Crystal record: CaLaNi2O6 (Fm-3m)

CaLaNi2O6 was modelled from CaLaCo2O6 (Fm-3m) by replacing Co by Ni.

How was it computed?
We optimised the atoms and lattice with plane-wave PBEsol in VASP, keeping the symmetry. We then ran PBE+U (GPAW; U = 3.3 eV on Co 3d, U = 6.2 eV on Ni 3d) on the result. For comparison we relaxed it with the machine-learned potential MACE-MPA-0.

Computing times, on virtual CPUs of a shared server
Method | k-points | One run
PBEsol (VASP) | 8×8×8 | 5 min on 1 CPU
r2SCAN (VASP) | 8×8×8 | 9.3 min on 2 CPUs
MACE-MPA-0 | n/a | under 1 s on 1 CPU
One run is the wall time to compute the 10-atom cell from scratch, at fixed geometry with those k-points, plus any analysis of its bands, orbitals and charges, which differs between methods.

A machine-learned potential finds that this structure, once disturbed, distorts and gains at least 41 meV per atom. PBEsol often misses the gap of magnetic compounds like this one. The spins were started parallel, and another order may lie lower.

What does the calculation predict?
Property | Method and value
Formation energy (eV/atom) | PBEsol gives −1.954
Spin moment per atom (μB) | PBEsol gives 0.09, PBE+U gives 0.10
Volume per atom (Å³) | PBEsol gives 10.48, MACE-MPA-0 gives 11.32
Bulk modulus (GPa) | MACE-MPA-0 gives 133

It has no band gap in PBEsol, and the states at the Fermi level are mainly Ni d and O p.

What is known of its stability?
At 0 K, MACE-MPA-0 finds it unstable, with imaginary vibration at the zone centre (down to 190i cm⁻¹).

Where are the atoms?
The crystal is cubic (Fm-3m). Its primitive cell in JSON:
{"lattice_angstrom": [[0.0, 3.7423, 3.7423], [3.7423, 0.0, 3.7423], [3.7423, 3.7423, 0.0]], "species": ["O", "O", "O", "O", "O", "O", "Ca", "Ni", "Ni", "La"], "fractional": [[0.0, 0.5, 0.0], [0.5, 0.0, 0.5], [0.5, 0.0, 0.0], [0.0, 0.5, 0.5], [0.0, 0.0, 0.5], [0.5, 0.5, 0.0], [0.5, 0.5, 0.5], [0.25, 0.25, 0.25], [0.75, 0.75, 0.75], [0.0, 0.0, 0.0]]}